Relaxed structures: Pb2SnSSe2

In Pb2SnSSe2, every Sn atom was replaced by Mg, Ge or Cd. Each began in the structure of Pb2SnSSe2, and the atoms and the lattice relaxed within its symmetry.

Pb2GeSSe2 (Immm), held on the lattice of Pb2SnSSe2, relaxed in PBEsol (VASP):
{"group": "Immm", "cell": {"a": 4.222, "b": 6.001, "c": 12.704}, "sites": [["Ge", "2a", 0, 0, 0], ["Pb", "4i", 0, 0, 0.338], ["S", "2d", 0, 0.5, 0], ["Se", "4j", 0, 0.5, 0.348]]}
